Orthorhombic VMoNi4 from first principles

This crystal was modelled from VNi2 (Immm) by making a 2 + 2 superlattice of V and Mo (100) planes.

How was it computed?
We optimised the atoms and lattice with plane-wave r2SCAN in our DFT code, keeping the symmetry. For comparison we relaxed it with the hybrid HSE12s (our DFT code) and PBEsol (our DFT code).

Computing times, on virtual CPUs of a shared AMD EPYC server
Method | k-points | One run
r2SCAN (our DFT code) | 8×6×4 | 1.8 min on 1 CPU
PBEsol (our DFT code) | 8×6×4 | 71 s on 1 CPU
r2SCAN+rVV10 (our DFT code) | 8×6×4 | 1.9 min on 2 CPUs
mBEEF (VASP) | 8×6×4 | not given
HSE12s (our DFT code) | 8×6×4 | 2.2 min on 6 CPUs
One run is the wall time to compute the 12-atom cell from scratch, at fixed geometry with those k-points, plus any analysis of its bands, orbitals and charges, which differs between methods.

The properties listed below are for a state with no moment on Ni. HSE12s tends to make a metal's bands too wide and its moments too large, so a GGA is often nearer to measurement. HSE12s is a refit of the screened hybrid HSE06, with more exact exchange of half the range. The density of states is a broadened average over interpolated bands, and can be 20% or more from the value at the Fermi level itself.

What does the calculation predict?
Property | r2SCAN | HSE12s | PBEsol
Formation energy (eV/atom) | −0.142 | n/a | −0.195
Volume per atom (Å³) | 11.56 | 11.32 | 11.43
Bulk modulus (GPa) | 245 | n/a | 249
Density of states within 0.4 eV of E_F (states/eV per atom) | 0.74 | 0.52 | 0.77

It has no band gap in r2SCAN, and the states at the Fermi level are mainly Ni d and V d. It has none in HSE12s either.

What is known of its stability?
At 0 K, PBEsol finds no imaginary vibration at the zone centre.

Where are the atoms?
The crystal is orthorhombic (Pmmn). Its primitive cell in JSON:
{"lattice_angstrom": [[0.0, 3.6026, 0.0], [0.0, 0.0, 5.0786], [7.5794, 0.0, 0.0]], "species": ["Mo", "Mo", "V", "V", "Ni", "Ni", "Ni", "Ni", "Ni", "Ni", "Ni", "Ni"], "fractional": [[0.0, 0.9988, 0.0], [0.5, 0.2512, 0.5], [0.0, 0.5009, 0.0], [0.5, 0.7491, 0.5], [0.0, 0.9972, 0.3317], [0.0, 0.5029, 0.3303], [0.5, 0.2528, 0.8317], [0.5, 0.7471, 0.8303], [0.0, 0.9972, 0.6683], [0.0, 0.5029, 0.6697], [0.5, 0.2528, 0.1683], [0.5, 0.7471, 0.1697]]}